Relaxed structures: WAlO4

A uniaxial stress strained WAlO4 along [001]. Positive strain is tensile. The atoms and the rest of the lattice relaxed, so that the only stress is the imposed one.

WAlO4 (Cmmm), relaxed in rMS-RPBEl (VASP):
{"group": "Cmmm", "cell": {"a": 6.39, "b": 6.723, "c": 2.838}, "sites": [["Al", "2a", 0, 0, 0], ["O", "4h", 0.1992, 0, 0.5], ["O", "4i", 0, 0.2861, 0], ["W", "2c", 0, 0.5, 0.5]]}

WAlO4 (Cmmm), relaxed in vdW-DF2 (SIESTA):
{"group": "Cmmm", "cell": {"a": 6.474, "b": 6.763, "c": 2.927}, "sites": [["Al", "2a", 0, 0, 0], ["O", "4h", 0.1985, 0, 0.5], ["O", "4i", 0, 0.2872, 0], ["W", "2c", 0, 0.5, 0.5]]}

WAlO4 (Cmmm), -1.5% uniaxial strain along [001], relaxed in r2SCAN (our DFT code):
{"group": "Cmmm", "cell": {"a": 6.346, "b": 6.675, "c": 2.785}, "sites": [["Al", "2a", 0, 0, 0], ["O", "4h", 0.1995, 0, 0.5], ["O", "4i", 0, 0.2848, 0], ["W", "2c", 0, 0.5, 0.5]]}

WAlO4 (Cmmm), -1.5% uniaxial strain along [001], relaxed in PBEsol (our DFT code):
{"group": "Cmmm", "cell": {"a": 6.361, "b": 6.687, "c": 2.776}, "sites": [["Al", "2a", 0, 0, 0], ["O", "4h", 0.1997, 0, 0.5], ["O", "4i", 0, 0.2852, 0], ["W", "2c", 0, 0.5, 0.5]]}

WAlO4 (Cmmm), -1.5% uniaxial strain along [001], relaxed in rMS-RPBEl (VASP):
{"group": "Cmmm", "cell": {"a": 6.403, "b": 6.763, "c": 2.795}, "sites": [["Al", "2a", 0, 0, 0], ["O", "4h", 0.1994, 0, 0.5], ["O", "4i", 0, 0.2856, 0], ["W", "2c", 0, 0.5, 0.5]]}

WAlO4 (Cmmm), -1.5% uniaxial strain along [001], relaxed in HSE06 (our DFT code):
{"group": "Cmmm", "cell": {"a": 6.333, "b": 6.669, "c": 2.777}, "sites": [["Al", "2a", 0, 0, 0], ["O", "4h", 0.1999, 0, 0.5], ["O", "4i", 0, 0.286, 0], ["W", "2c", 0, 0.5, 0.5]]}

WAlO4 (Cmmm), -3% uniaxial strain along [001], relaxed in r2SCAN (our DFT code):
{"group": "Cmmm", "cell": {"a": 6.36, "b": 6.713, "c": 2.742}, "sites": [["Al", "2a", 0, 0, 0], ["O", "4h", 0.1999, 0, 0.5], ["O", "4i", 0, 0.2842, 0], ["W", "2c", 0, 0.5, 0.5]]}

WAlO4 (Cmmm), -3% uniaxial strain along [001], relaxed in PBEsol (our DFT code):
{"group": "Cmmm", "cell": {"a": 6.376, "b": 6.723, "c": 2.733}, "sites": [["Al", "2a", 0, 0, 0], ["O", "4h", 0.2001, 0, 0.5], ["O", "4i", 0, 0.2845, 0], ["W", "2c", 0, 0.5, 0.5]]}

WAlO4 (Cmmm), -3% uniaxial strain along [001], relaxed in rMS-RPBEl (VASP):
{"group": "Cmmm", "cell": {"a": 6.417, "b": 6.802, "c": 2.753}, "sites": [["Al", "2a", 0, 0, 0], ["O", "4h", 0.1997, 0, 0.5], ["O", "4i", 0, 0.2851, 0], ["W", "2c", 0, 0.5, 0.5]]}

WAlO4 (Cmmm), -3% uniaxial strain along [001], relaxed in HSE06 (our DFT code):
{"group": "Cmmm", "cell": {"a": 6.347, "b": 6.706, "c": 2.735}, "sites": [["Al", "2a", 0, 0, 0], ["O", "4h", 0.2003, 0, 0.5], ["O", "4i", 0, 0.2855, 0], ["W", "2c", 0, 0.5, 0.5]]}

WAlO4 (Cmmm), -4.5% uniaxial strain along [001], relaxed in r2SCAN (our DFT code):
{"group": "Cmmm", "cell": {"a": 6.374, "b": 6.749, "c": 2.7}, "sites": [["Al", "2a", 0, 0, 0], ["O", "4h", 0.2002, 0, 0.5], ["O", "4i", 0, 0.2837, 0], ["W", "2c", 0, 0.5, 0.5]]}

WAlO4 (Cmmm), -4.5% uniaxial strain along [001], relaxed in PBEsol (our DFT code):
{"group": "Cmmm", "cell": {"a": 6.391, "b": 6.758, "c": 2.691}, "sites": [["Al", "2a", 0, 0, 0], ["O", "4h", 0.2006, 0, 0.5], ["O", "4i", 0, 0.2839, 0], ["W", "2c", 0, 0.5, 0.5]]}

WAlO4 (Cmmm), -4.5% uniaxial strain along [001], relaxed in rMS-RPBEl (VASP):
{"group": "Cmmm", "cell": {"a": 6.432, "b": 6.839, "c": 2.71}, "sites": [["Al", "2a", 0, 0, 0], ["O", "4h", 0.2, 0, 0.5], ["O", "4i", 0, 0.2846, 0], ["W", "2c", 0, 0.5, 0.5]]}

WAlO4 (Cmmm), -4.5% uniaxial strain along [001], relaxed in HISS (our DFT code):
{"group": "Cmmm", "cell": {"a": 6.333, "b": 6.705, "c": 2.688}, "sites": [["Al", "2a", 0, 0, 0], ["O", "4h", 0.2008, 0, 0.5], ["O", "4i", 0, 0.2851, 0], ["W", "2c", 0, 0.5, 0.5]]}

WAlO4 (Cmmm), -4.5% uniaxial strain along [001], relaxed in HSE06 (our DFT code):
{"group": "Cmmm", "cell": {"a": 6.362, "b": 6.743, "c": 2.693}, "sites": [["Al", "2a", 0, 0, 0], ["O", "4h", 0.2005, 0, 0.5], ["O", "4i", 0, 0.285, 0], ["W", "2c", 0, 0.5, 0.5]]}

WAlO4 (Cmmm), -4.5% uniaxial strain along [001], relaxed in vdW-DF2 (SIESTA):
{"group": "Cmmm", "cell": {"a": 6.505, "b": 6.894, "c": 2.795}, "sites": [["Al", "2a", 0, 0, 0], ["O", "4h", 0.1988, 0, 0.5], ["O", "4i", 0, 0.2856, 0], ["W", "2c", 0, 0.5, 0.5]]}

WAlO4 (Cmmm), -4.5% uniaxial strain along [001], other dimensions held, relaxed in r2SCAN (our DFT code):
{"group": "Cmmm", "cell": {"a": 6.333, "b": 6.636, "c": 2.7}, "sites": [["Al", "2a", 0, 0, 0], ["O", "4h", 0.2003, 0, 0.5], ["O", "4i", 0, 0.2819, 0], ["W", "2c", 0, 0.5, 0.5]]}

WAlO4 (Cmmm), -4.5% uniaxial strain along [001], other dimensions held, relaxed in PBEsol (our DFT code):
{"group": "Cmmm", "cell": {"a": 6.347, "b": 6.648, "c": 2.691}, "sites": [["Al", "2a", 0, 0, 0], ["O", "4h", 0.2006, 0, 0.5], ["O", "4i", 0, 0.2822, 0], ["W", "2c", 0, 0.5, 0.5]]}

WAlO4 (Cmmm), -4.5% uniaxial strain along [001], other dimensions held, relaxed in rMS-RPBEl (VASP):
{"group": "Cmmm", "cell": {"a": 6.39, "b": 6.723, "c": 2.71}, "sites": [["Al", "2a", 0, 0, 0], ["O", "4h", 0.2002, 0, 0.5], ["O", "4i", 0, 0.2826, 0], ["W", "2c", 0, 0.5, 0.5]]}

WAlO4 (Cmmm), -4.5% uniaxial strain along [001], other dimensions held, relaxed in HSE06 (our DFT code):
{"group": "Cmmm", "cell": {"a": 6.32, "b": 6.629, "c": 2.693}, "sites": [["Al", "2a", 0, 0, 0], ["O", "4h", 0.2006, 0, 0.5], ["O", "4i", 0, 0.2831, 0], ["W", "2c", 0, 0.5, 0.5]]}
